Relaxed structures: GaB3N2P2

In GaB3N2P2, every P atom was replaced by As or Sb. Each began in the structure of GaB3N2P2, and the atoms and the lattice relaxed within its symmetry.

GaB3N2As2 (P3m1), held on the lattice of GaB3N2P2, relaxed in PBEsol (VASP):
{"group": "P3m1", "cell": {"a": 3.046, "c": 10.105}, "sites": [["As", "1a", 0, 0, 0.3025], ["As", "1c", "2/3", "1/3", 0.573], ["B", "1a", 0, 0, 0.4976], ["B", "1c", "2/3", "1/3", 0.2205], ["B", "1c", "2/3", "1/3", 0.7717], ["Ga", "1a", 0, 0, 0.0024], ["N", "1a", 0, 0, 0.8136], ["N", "1c", "2/3", "1/3", 0.0687]]}
